Relaxed structures: CuGe2P3

In CuGe2P3, one Ge atom in 12 (site 1 of 2) was replaced by B, Si or Bi. All runs used one cell of 36 atoms, in which the atoms and the lattice relaxed.

CuGe2P3 (Cc), relaxed in HSE06:
{"group": "Cc", "cell": {"a": 6.548, "b": 11.381, "c": 6.557, "beta": 109.15}, "sites": [["Cu", "4a", 0.4994, 0.4156, 0.4986], ["Ge", "4a", 0.0031, 0.2486, 0.4936], ["Ge", "4a", 0.4809, 0.0825, 0.4919], ["P", "4a", 0.111, 0.08, 0.3647], ["P", "4a", 0.1198, 0.2486, 0.8761], ["P", "4a", 0.1317, 0.4184, 0.3728]]}

CuGe2P3 (Cc), relaxed in r2SCAN0:
{"group": "Cc", "cell": {"a": 6.512, "b": 11.315, "c": 6.518, "beta": 109.16}, "sites": [["Cu", "4a", 0.499, 0.4157, 0.4981], ["Ge", "4a", 0.0031, 0.2485, 0.4938], ["Ge", "4a", 0.4812, 0.0825, 0.492], ["P", "4a", 0.1114, 0.0803, 0.3649], ["P", "4a", 0.12, 0.2486, 0.8761], ["P", "4a", 0.1313, 0.4184, 0.3729]]}

B substituting for Ge (site 1 of 2) in CuGe2P3 (Cc), 1 in 12, relaxed in r2SCAN:
36
Lattice="1.0899 -5.6007 6.1005 1.0905 5.62 6.1181 -8.6472 0.0091 6.1293" pbc="T T T"
P -0.06 0.875 2.176
Cu -1.051 -0.967 3.019
P -1.153 -0.862 5.258
P -4.262 0.911 5.388
P -1.09 2.775 5.405
Ge 1.015 -0.97 5.995
Ge -2.13 -2.777 6.073
Ge -5.508 -0.951 6.149
Cu -2.153 0.947 6.118
P -2.198 -2.753 8.44
P 1.179 -0.927 8.358
P -2.203 0.878 8.351
P -5.478 2.846 8.397
P -2.105 4.722 8.425
P -5.455 -1.131 8.512
P 1.292 2.875 8.503
Ge -3.418 -4.651 9.134
B -6.475 -2.782 9.142
Ge 0.057 -2.825 9.132
Ge -6.567 0.871 9.129
Ge -0.011 0.978 9.095
Ge -3.224 2.788 9.12
Cu -3.289 -0.938 9.17
P -6.528 -2.832 11.193
P -3.327 -0.832 11.411
P 0.097 0.933 11.45
P -6.526 4.762 11.379
P -6.417 0.938 11.473
P -3.29 2.764 11.491
Ge -4.344 -2.774 12.121
Cu -7.52 -4.607 12.167
Ge -1.17 -0.903 12.18
Cu -4.338 0.963 12.315
Ge -7.481 2.867 12.264
P -4.527 1.155 14.561
Cu -5.363 -0.856 15.242

B substituting for Ge (site 1 of 2) in CuGe2P3 (Cc), 1 in 12, relaxed in PBEsol:
36
Lattice="1.0834 -5.5821 6.0836 1.083 5.6004 6.1004 -8.6269 0.0094 6.1181" pbc="T T T"
P -0.07 0.854 2.16
Cu -1.048 -0.973 3.012
P -1.163 -0.844 5.234
P -4.24 0.906 5.382
P -1.091 2.762 5.397
Ge 1.006 -0.966 5.974
Ge -2.127 -2.766 6.058
Ge -5.5 -0.947 6.139
Cu -2.147 0.949 6.107
P 1.186 -0.928 8.334
P -2.211 0.854 8.323
P -2.202 -2.74 8.425
P -5.476 2.842 8.377
P -2.093 4.705 8.407
P -5.441 -1.142 8.501
P 1.29 2.871 8.487
Ge -3.419 -4.641 9.114
B -6.467 -2.773 9.122
Ge 0.054 -2.82 9.108
Ge -6.555 0.862 9.108
Ge -0.016 0.972 9.068
Ge -3.222 2.774 9.093
Cu -3.29 -0.941 9.15
P -6.521 -2.828 11.153
P -6.524 4.766 11.339
P -3.336 -0.812 11.375
P -6.394 0.938 11.45
P 0.105 0.93 11.421
P -3.296 2.745 11.464
Cu -7.499 -4.58 12.142
Ge -4.341 -2.764 12.086
Ge -1.178 -0.896 12.147
Ge -7.463 2.865 12.238
Cu -4.333 0.962 12.296
P -4.54 1.15 14.524
Cu -5.35 -0.854 15.201

B substituting for Ge (site 1 of 2) in CuGe2P3 (Cc), 1 in 12, relaxed in HSE06:
36
Lattice="1.0971 -5.6244 6.0929 1.0959 5.6462 6.113 -8.663 0.012 6.1167" pbc="T T T"
P -0.059 0.897 2.193
Cu -1.058 -0.975 3.007
P -1.15 -0.885 5.268
P -4.285 0.912 5.376
P -1.076 2.807 5.398
Ge 1.019 -0.977 5.983
Ge -2.129 -2.798 6.063
Ge -5.514 -0.957 6.135
Cu -2.153 0.954 6.104
P 1.171 -0.926 8.345
P -2.187 -2.778 8.426
P -2.188 0.909 8.357
P -5.479 2.837 8.382
P -2.134 4.754 8.414
P -5.48 -1.129 8.496
P 1.312 2.876 8.493
Ge -3.425 -4.661 9.116
B -6.482 -2.777 9.123
Ge 0.066 -2.828 9.122
Cu -3.291 -0.931 9.145
Ge -6.581 0.874 9.11
Ge 0.003 0.989 9.082
Ge -3.227 2.811 9.105
P -6.529 -2.825 11.169
P -3.321 -0.855 11.41
P 0.088 0.935 11.436
P -6.525 4.768 11.378
P -6.442 0.938 11.453
P -3.281 2.792 11.475
Cu -7.525 -4.625 12.144
Ge -4.346 -2.792 12.099
Ge -1.165 -0.908 12.16
Ge -7.484 2.874 12.245
Cu -4.339 0.962 12.3
P -4.525 1.191 14.561
Cu -5.357 -0.848 15.209

Si substituting for Ge (site 1 of 2) in CuGe2P3 (Cc), 1 in 12, relaxed in r2SCAN:
36
Lattice="1.1155 -5.6577 6.1727 1.1132 5.6644 6.1793 -8.6708 0.0054 6.1662" pbc="T T T"
P -0.061 0.886 2.228
Cu -1.065 -0.96 3.073
P -1.143 -0.882 5.321
P -4.256 0.929 5.396
P -1.104 2.803 5.42
Ge -2.117 -2.805 6.133
Ge -5.516 -0.937 6.13
Ge 1.007 -0.933 6.115
Cu -2.147 0.959 6.17
P -2.209 0.885 8.416
P -2.182 -2.789 8.506
P -5.366 -0.975 8.499
P 1.191 -0.926 8.477
P -5.45 2.868 8.493
P 1.139 2.865 8.527
P -2.072 4.739 8.487
Ge -3.331 -4.718 9.209
Ge 0.075 -2.853 9.218
Si -6.454 -2.847 9.217
Ge -6.587 0.927 9.206
Ge -0.052 0.939 9.208
Ge -3.194 2.808 9.216
Cu -3.237 -0.953 9.258
P -6.518 -2.847 11.514
P -3.293 -0.874 11.507
P -6.544 4.788 11.491
P -6.41 0.938 11.567
P 0.121 0.936 11.568
P -3.26 2.799 11.59
Cu -7.549 -4.685 12.317
Ge -4.273 -2.802 12.293
Ge -1.141 -0.921 12.3
Ge -7.516 2.87 12.316
Cu -4.307 0.965 12.358
P -4.384 0.956 14.619
Cu -5.371 -0.936 15.416

Si substituting for Ge (site 1 of 2) in CuGe2P3 (Cc), 1 in 12, relaxed in PBEsol:
36
Lattice="1.1057 -5.6519 6.1523 1.0992 5.6465 6.1485 -8.6624 0.0029 6.1558" pbc="T T T"
P -0.077 0.863 2.209
Cu -1.065 -0.965 3.065
P -1.162 -0.863 5.293
P -4.243 0.922 5.39
P -1.115 2.783 5.408
Ge -2.119 -2.798 6.112
Ge -5.514 -0.936 6.111
Ge 0.993 -0.931 6.085
Cu -2.15 0.957 6.154
P 1.19 -0.939 8.444
P -2.23 0.857 8.379
P -2.194 -2.783 8.483
P -5.355 -0.98 8.478
P -5.46 2.863 8.466
P 1.114 2.858 8.493
P -2.07 4.718 8.456
Ge -3.336 -4.721 9.186
Ge 0.064 -2.86 9.189
Si -6.454 -2.848 9.192
Cu -3.243 -0.963 9.23
Ge -6.591 0.916 9.181
Ge -0.068 0.922 9.173
Ge -3.201 2.791 9.181
P -6.56 4.792 11.441
P -6.526 -2.857 11.487
P -3.315 -0.858 11.459
P -6.402 0.932 11.537
P 0.114 0.924 11.529
P -3.277 2.774 11.551
Ge -4.276 -2.803 12.249
Cu -7.548 -4.678 12.289
Ge -1.157 -0.928 12.252
Cu -4.315 0.958 12.323
Ge -7.517 2.863 12.273
P -4.41 0.923 14.563
Cu -5.379 -0.951 15.366

Si substituting for Ge (site 1 of 2) in CuGe2P3 (Cc), 1 in 12, relaxed in HSE06:
36
Lattice="1.1142 -5.6781 6.1803 1.1138 5.6806 6.1826 -8.689 0.0016 6.1754" pbc="T T T"
P -0.06 0.911 2.244
Cu -1.068 -0.965 3.074
P -1.145 -0.908 5.34
P -4.283 0.921 5.401
P -1.097 2.825 5.424
Ge -2.121 -2.826 6.141
Ge -5.53 -0.947 6.133
Ge 1.002 -0.938 6.117
Cu -2.151 0.96 6.176
P -2.211 0.911 8.439
P -2.179 -2.818 8.509
P -5.394 -0.972 8.498
P 1.176 -0.932 8.475
P -5.455 2.853 8.493
P 1.143 2.854 8.524
P -2.098 4.757 8.485
Ge -3.344 -4.735 9.225
Ge 0.076 -2.855 9.236
Si -6.467 -2.847 9.23
Ge -6.609 0.929 9.219
Ge -0.058 0.939 9.219
Ge -3.201 2.826 9.226
Cu -3.243 -0.958 9.265
P -6.524 -2.844 11.527
P -3.298 -0.904 11.533
P -6.555 4.776 11.516
P -6.442 0.93 11.573
P 0.099 0.927 11.575
P -3.26 2.817 11.593
Cu -7.565 -4.706 12.332
Ge -4.279 -2.829 12.306
Ge -1.149 -0.934 12.311
Ge -7.53 2.865 12.327
Cu -4.317 0.961 12.372
P -4.394 0.975 14.649
Cu -5.382 -0.946 15.429

Bi substituting for Ge (site 1 of 2) in CuGe2P3 (Cc), 1 in 12, relaxed in r2SCAN:
36
Lattice="1.1377 -5.7223 6.2639 1.1453 5.716 6.2568 -8.7348 -0.0097 6.2239" pbc="T T T"
P -0.06 0.878 2.318
Cu -1.1 -0.952 3.155
P -1.1 -0.907 5.411
P -4.285 0.95 5.405
P -1.137 2.814 5.425
Ge -5.541 -0.911 6.135
Ge 1.118 2.857 6.149
Ge -2.117 -2.832 6.208
Cu -2.16 0.953 6.229
Cu 1.096 -4.809 6.321
Ge 1.054 -0.927 6.278
P -5.249 -0.755 8.456
P -2.238 0.877 8.507
P 0.864 2.883 8.484
P -2.187 -2.841 8.577
P 1.209 -0.914 8.634
P -5.434 2.917 8.639
P -2.043 4.761 8.57
Ge -3.302 -4.807 9.29
Ge 0.075 -2.885 9.321
Ge -0.1 0.93 9.328
Ge -6.602 0.972 9.289
Ge -3.172 2.827 9.35
Bi -6.515 -2.893 9.37
Cu -3.202 -0.984 9.365
P -3.265 -0.924 11.621
P -6.59 4.806 11.639
P -6.427 0.921 11.681
P 0.142 0.946 11.71
P -3.236 2.833 11.726
P -6.518 -2.922 12.076
Ge -1.101 -0.948 12.446
Cu -4.282 0.95 12.427
Ge -4.227 -2.831 12.537
P -4.249 0.689 14.657
Cu -5.393 -0.987 15.643

Bi substituting for Ge (site 1 of 2) in CuGe2P3 (Cc), 1 in 12, relaxed in PBEsol:
36
Lattice="1.1235 -5.7039 6.2407 1.1319 5.6964 6.2322 -8.7167 -0.011 6.2161" pbc="T T T"
P -0.075 0.856 2.297
Cu -1.095 -0.952 3.155
P -1.122 -0.882 5.388
P -4.267 0.948 5.395
P -1.145 2.795 5.417
Ge -5.534 -0.905 6.12
Ge 1.112 2.849 6.133
Ge -2.121 -2.82 6.189
Cu -2.164 0.955 6.217
Cu 1.079 -4.795 6.296
Ge 1.034 -0.918 6.25
P -5.222 -0.739 8.435
P -2.256 0.854 8.47
P 0.854 2.88 8.47
P -2.034 4.74 8.545
P -2.199 -2.829 8.554
P 1.204 -0.916 8.604
P -5.441 2.918 8.616
Ge -3.309 -4.797 9.259
Bi -6.488 -2.881 9.341
Ge 0.063 -2.88 9.288
Cu -3.195 -0.991 9.345
Ge -0.114 0.92 9.298
Ge -6.601 0.969 9.265
Ge -3.178 2.813 9.318
P -3.283 -0.904 11.577
P -6.597 4.803 11.602
P -6.413 0.916 11.652
P 0.132 0.94 11.674
P -3.251 2.815 11.693
P -6.534 -2.923 12.04
Ge -1.119 -0.945 12.406
Cu -4.288 0.95 12.389
Ge -4.235 -2.822 12.493
P -4.273 0.657 14.598
Cu -5.407 -0.988 15.605
